Relaxed structures: CdS

In CdS, one S atom in 16 was replaced by P or Se. All runs used one cell of 32 atoms, in which the atoms and the lattice relaxed.

P substituting for S in CdS (F-43m), 1 in 16, relaxed in PBE (VASP):
{"group": "I-43m", "cell": {"a": 11.866}, "sites": [["Cd", "8c", 0.1226, 0.1226, 0.8774], ["Cd", "24g", 0.1245, 0.1245, 0.3738], ["P", "2a", 0, 0, 0], ["S", "6b", 0, 0, 0.5], ["S", "24g", 0.0009, 0.2507, 0.7493]]}

Se substituting for S in CdS (F-43m), 1 in 16, relaxed in PBE (VASP):
{"group": "I-43m", "cell": {"a": 11.897}, "sites": [["Cd", "8c", 0.1292, 0.1292, 0.8708], ["Cd", "24g", 0.1242, 0.1242, 0.3747], ["S", "6b", 0, 0, 0.5], ["S", "24g", 0.0001, 0.2513, 0.2513], ["Se", "2a", 0, 0, 0]]}
